Computed properties of PbSnCdS3 (I4mm)

This crystal was built from PbSnHgS3 (I4mm; itself made from PbS by substitution) by replacing Hg by Cd.

Method
We optimised the atoms and lattice with plane-wave PBEsol in VASP, keeping the symmetry. For comparison we relaxed it with the machine-learned potential PET-OMAD-S.

Computing times, on virtual CPUs of a shared server
Method | k-points | One run
PBEsol (VASP) | 9×9×9 | 3.1 min on 2 CPUs
PET-OMAD-S | n/a | under 1 s on 1 CPU
One run is the wall time to compute the 6-atom cell from scratch, at fixed geometry with those k-points, plus any analysis of its bands, orbitals and charges, which differs between methods.

A machine-learned potential finds that this structure, once disturbed, distorts and gains at least 17 meV per atom. The density of states is a broadened average over interpolated bands, and can be 20% or more from the value at the Fermi level itself. The formation energy's elemental references include the S8 molecule.

Properties
Method | Formation energy (eV/atom) | Volume per atom (Å³) | Density of states at E_F (states/eV per atom)
PBEsol | −0.494 | 23.38 | 0.05
PET-OMAD-S | −0.505 | 23.28 | n/a

It has no band gap in PBEsol, and the states at the Fermi level are mainly S p and Sn s.

Stability
At 0 K, PET-OMAD-S finds it unstable, with imaginary vibration at the zone centre (down to 28i cm⁻¹).

Structure
The crystal is tetragonal (I4mm). Its primitive cell in extended XYZ format, in Å:
6
Lattice="0 -4.0677 0 -4.0677 0 0 2.0339 -2.0339 -8.4771" pbc="T T T"
S 0 -4.068 -2.581
S -2.034 -2.034 -5.852
S 0 -4.068 -8.418
Sn 0 -4.068 -5.789
Cd -2.034 -2.034 -8.477
Pb -2.034 -2.034 -2.791